Relaxed structures: Ag8Al

In Ag8Al, every Ag atom was replaced by Li, Zn, Cd or Au. Each began in the structure of Ag8Al, and the atoms and the lattice relaxed within its symmetry.

Ag8Al (I4/mmm), relaxed in r2SCAN+rVV10 (our DFT code):
{"group": "I4/mmm", "cell": {"a": 8.589, "c": 4.077}, "sites": [["Ag", "8h", 0.1639, 0.1639, 0.5], ["Ag", "8i", 0, 0.3309, 0], ["Al", "2a", 0, 0, 0]]}

Ag8Al (I4/mmm), relaxed in r2SCAN-L (VASP):
{"group": "I4/mmm", "cell": {"a": 8.708, "c": 4.127}, "sites": [["Ag", "8h", 0.1636, 0.1636, 0.5], ["Ag", "8i", 0, 0.3304, 0], ["Al", "2a", 0, 0, 0]]}

Ag8Al (I4/mmm), relaxed in HSE03 (our DFT code):
{"group": "I4/mmm", "cell": {"a": 8.721, "c": 4.126}, "sites": [["Ag", "8h", 0.1636, 0.1636, 0.5], ["Ag", "8i", 0, 0.3306, 0], ["Al", "2a", 0, 0, 0]]}

Li8Al (I4/mmm), relaxed in r2SCAN (our DFT code):
{"group": "I4/mmm", "cell": {"a": 9.055, "c": 4.17}, "sites": [["Al", "2a", 0, 0, 0], ["Li", "8h", 0.1593, 0.1593, 0.5], ["Li", "8i", 0, 0.3247, 0]]}

Li8Al (I4/mmm), relaxed in PBEsol (our DFT code):
{"group": "I4/mmm", "cell": {"a": 8.953, "c": 4.128}, "sites": [["Al", "2a", 0, 0, 0], ["Li", "8h", 0.1599, 0.1599, 0.5], ["Li", "8i", 0, 0.3254, 0]]}

Li8Al (I4/mmm), relaxed in r2SCAN+rVV10 (our DFT code):
{"group": "I4/mmm", "cell": {"a": 9.04, "c": 4.168}, "sites": [["Al", "2a", 0, 0, 0], ["Li", "8h", 0.1596, 0.1596, 0.5], ["Li", "8i", 0, 0.3248, 0]]}

Li8Al (I4/mmm), relaxed in HSE03 (our DFT code):
{"group": "I4/mmm", "cell": {"a": 9.014, "c": 4.154}, "sites": [["Al", "2a", 0, 0, 0], ["Li", "8h", 0.1595, 0.1595, 0.5], ["Li", "8i", 0, 0.3248, 0]]}

Zn8Al (I4/mmm), relaxed in PBEsol (our DFT code):
{"group": "I4/mmm", "cell": {"a": 8.204, "c": 3.857}, "sites": [["Al", "2a", 0, 0, 0], ["Zn", "8h", 0.1681, 0.1681, 0.5], ["Zn", "8i", 0, 0.3348, 0]]}

Zn8Al (I4/mmm), relaxed in r2SCAN+rVV10 (our DFT code):
{"group": "I4/mmm", "cell": {"a": 8.194, "c": 3.85}, "sites": [["Al", "2a", 0, 0, 0], ["Zn", "8h", 0.1678, 0.1678, 0.5], ["Zn", "8i", 0, 0.3346, 0]]}

Zn8Al (I4/mmm), relaxed in HSE03 (our DFT code):
{"group": "I4/mmm", "cell": {"a": 8.397, "c": 3.948}, "sites": [["Al", "2a", 0, 0, 0], ["Zn", "8h", 0.1673, 0.1673, 0.5], ["Zn", "8i", 0, 0.3339, 0]]}

Cd8Al (I4/mmm), unstable to distortion according to a learned potential, relaxed in r2SCAN+rVV10 (our DFT code):
{"group": "I4/mmm", "cell": {"a": 9.265, "c": 4.35}, "sites": [["Al", "2a", 0, 0, 0], ["Cd", "8h", 0.1644, 0.1644, 0.5], ["Cd", "8i", 0, 0.3306, 0]]}

Cd8Al (I4/mmm), unstable to distortion according to a learned potential, relaxed in r2SCAN-L (VASP):
{"group": "I4/mmm", "cell": {"a": 9.407, "c": 4.414}, "sites": [["Al", "2a", 0, 0, 0], ["Cd", "8h", 0.164, 0.164, 0.5], ["Cd", "8i", 0, 0.3301, 0]]}

Cd8Al (I4/mmm), unstable to distortion according to a learned potential, relaxed in HSE03 (our DFT code):
{"group": "I4/mmm", "cell": {"a": 9.438, "c": 4.424}, "sites": [["Al", "2a", 0, 0, 0], ["Cd", "8h", 0.1643, 0.1643, 0.5], ["Cd", "8i", 0, 0.3304, 0]]}

Au8Al (I4/mmm), relaxed in r2SCAN+rVV10 (our DFT code):
{"group": "I4/mmm", "cell": {"a": 8.633, "c": 4.088}, "sites": [["Al", "2a", 0, 0, 0], ["Au", "8h", 0.1621, 0.1621, 0.5], ["Au", "8i", 0, 0.3285, 0]]}

Au8Al (I4/mmm), relaxed in HSE03 (our DFT code):
{"group": "I4/mmm", "cell": {"a": 8.672, "c": 4.136}, "sites": [["Al", "2a", 0, 0, 0], ["Au", "8h", 0.1623, 0.1623, 0.5], ["Au", "8i", 0, 0.3283, 0]]}

Li8Al (I4/mmm), held on the lattice of Ag8Al, relaxed in r2SCAN (our DFT code):
{"group": "I4/mmm", "cell": {"a": 8.64, "c": 4.103}, "sites": [["Al", "2a", 0, 0, 0], ["Li", "8h", 0.1619, 0.1619, 0.5], ["Li", "8i", 0, 0.3274, 0]]}

Li8Al (I4/mmm), held on the lattice of Ag8Al, relaxed in PBEsol (our DFT code):
{"group": "I4/mmm", "cell": {"a": 8.53, "c": 4.074}, "sites": [["Al", "2a", 0, 0, 0], ["Li", "8h", 0.1625, 0.1625, 0.5], ["Li", "8i", 0, 0.3282, 0]]}

Li8Al (I4/mmm), held on the lattice of Ag8Al, relaxed in r2SCAN+rVV10 (our DFT code):
{"group": "I4/mmm", "cell": {"a": 8.589, "c": 4.077}, "sites": [["Al", "2a", 0, 0, 0], ["Li", "8h", 0.1623, 0.1623, 0.5], ["Li", "8i", 0, 0.3277, 0]]}

Li8Al (I4/mmm), held on the lattice of Ag8Al, relaxed in HSE03 (our DFT code):
{"group": "I4/mmm", "cell": {"a": 8.721, "c": 4.125}, "sites": [["Al", "2a", 0, 0, 0], ["Li", "8h", 0.1614, 0.1614, 0.5], ["Li", "8i", 0, 0.3268, 0]]}
